Relaxed structures: RuPdSi4

One point defect at a time was put into RuPdSi4: Ru vacancy; Ru-on-Pd antisite; N interstitial. The perfect cell has 24 atoms. Its lattice was held, and the atoms relaxed.

RuPdSi4 (R-3m), relaxed in r2SCAN (VASP):
{"group": "R-3m", "cell": {"a": 4.029, "c": 19.665}, "sites": [["Pd", "3b", 0, 0, 0.5], ["Ru", "3a", 0, 0, 0], ["Si", "6c", 0, 0, 0.1229], ["Si", "6c", 0, 0, 0.3713]]}

A neutral Ru vacancy in RuPdSi4 (R-3m), 24-atom cell, relaxed in r2SCAN (VASP):
23
Lattice="4.0287 -6.978 0 -4.0287 -6.978 0 -4.0287 2.326 -6.5549" pbc="T T T"
Ru -4.208 -4.575 -6.45
Ru -2.175 -1.055 -6.45
Si -4.114 -9.176 -5.913
Si -2.173 -5.814 -5.913
Si -4.244 -2.208 -5.809
Si -6.014 -5.838 -5.346
Si -0.016 -4.649 -5.024
Si -2.015 -8.146 -4.302
Si -3.917 -4.774 -4.06
Si -1.858 -1.207 -4.06
Pd -3.872 -9.633 -3.535
Pd -1.656 -5.794 -3.535
Pd -3.973 -2.364 -3.314
Pd -5.625 -6.062 -2.886
Si -1.94 -3.538 -2.605
Si -1.96 -10.566 -2.353
Si 0.108 -6.984 -2.353
Si -2.013 -5.771 -1.051
Si -0.042 -2.358 -1.051
Si -4.147 -6.916 -1.004
Si -0.213 -9.186 -0.826
Si 1.763 -5.675 -0.626
Ru -2.174 -3.402 -0.257

A neutral Ru-on-Pd antisite in RuPdSi4 (R-3m), 24-atom cell, relaxed in r2SCAN (VASP):
{"group": "R-3m", "cell": {"a": 8.057, "c": 19.665}, "sites": [["Pd", "9e", 0, 0.5, 0], ["Ru", "3a", 0, 0, 0], ["Ru", "3b", 0, 0, 0.5], ["Ru", "9d", 0, 0.5, 0.5], ["Si", "6c", 0, 0, 0.1251], ["Si", "6c", 0, 0, 0.3765], ["Si", "18h", 0.0002, 0.5001, 0.1285], ["Si", "18h", 0.0066, 0.5033, 0.6238]]}

A neutral Ru-on-Pd antisite in RuPdSi4 (R-3m), 24-atom cell, relaxed in PBEsol (VASP):
{"group": "R-3m", "cell": {"a": 8.022, "c": 19.712}, "sites": [["Pd", "9e", 0, 0.5, 0], ["Ru", "3a", 0, 0, 0], ["Ru", "3b", 0, 0, 0.5], ["Ru", "9d", 0, 0.5, 0.5], ["Si", "6c", 0, 0, 0.1246], ["Si", "6c", 0, 0, 0.377], ["Si", "18h", 0.0001, 0.5, 0.8725], ["Si", "18h", 0.006, 0.503, 0.6232]]}

A neutral N interstitial in RuPdSi4 (R-3m), 24-atom cell, relaxed in r2SCAN (VASP):
25
Lattice="4.0287 -6.978 0 -4.0287 -6.978 0 -4.0287 2.326 -6.5549" pbc="T T T"
Ru -7.7 -4.441 -6.291
Si -4.096 -2.355 -6.026
Si -5.767 -5.855 -5.841
Si -1.697 -5.599 -5.718
Si -4.276 -9.267 -5.442
N -3.004 -8.16 -5.258
Si -3.877 -4.844 -4.37
Si -2.296 -1.297 -4.246
Si 0.173 -4.575 -3.944
Si -2.315 -8.17 -3.726
Pd -4.38 -2.563 -3.597
Pd -5.76 -6.055 -3.287
Pd -1.821 -5.822 -3.24
Pd -0.467 -2.247 -2.848
Si 0.101 -7.162 -2.647
Si -2.405 -3.585 -2.584
Si -2.251 -10.57 -2.434
Si -3.802 -6.908 -2.146
Si -0.184 -9.414 -1.092
Si 2.285 -5.835 -0.755
Si -1.832 -5.638 -0.739
Si 0.153 -2.066 -0.503
Ru -1.952 -3.052 -0.371
Ru 0.344 -7.233 -0.284
Ru 1.967 -3.536 -0.07

A neutral N interstitial in RuPdSi4 (R-3m), 24-atom cell, relaxed in PBEsol (VASP):
25
Lattice="4.0112 -6.9476 0 -4.0112 -6.9476 0 -4.0112 2.3159 -6.5706" pbc="T T T"
Ru -7.677 -4.423 -6.309
Si -4.088 -2.34 -6.023
Si -5.751 -5.829 -5.838
Si -1.7 -5.595 -5.722
Si -4.252 -9.228 -5.46
N -2.978 -8.102 -5.296
Si -3.864 -4.819 -4.382
Si -2.273 -1.284 -4.247
Si 0.171 -4.563 -3.96
Si -2.299 -8.136 -3.745
Pd -4.356 -2.544 -3.598
Pd -5.746 -6.01 -3.297
Pd -1.819 -5.805 -3.249
Pd -0.441 -2.242 -2.86
Si 0.108 -7.118 -2.631
Si -2.385 -3.569 -2.604
Si -2.228 -10.535 -2.429
Si -3.796 -6.873 -2.153
Si -0.179 -9.38 -1.084
Si 2.255 -5.815 -0.767
Si -1.828 -5.62 -0.751
Si 0.162 -2.055 -0.521
Ru -1.932 -3.053 -0.384
Ru 0.326 -7.194 -0.273
Ru 1.956 -3.524 -0.06
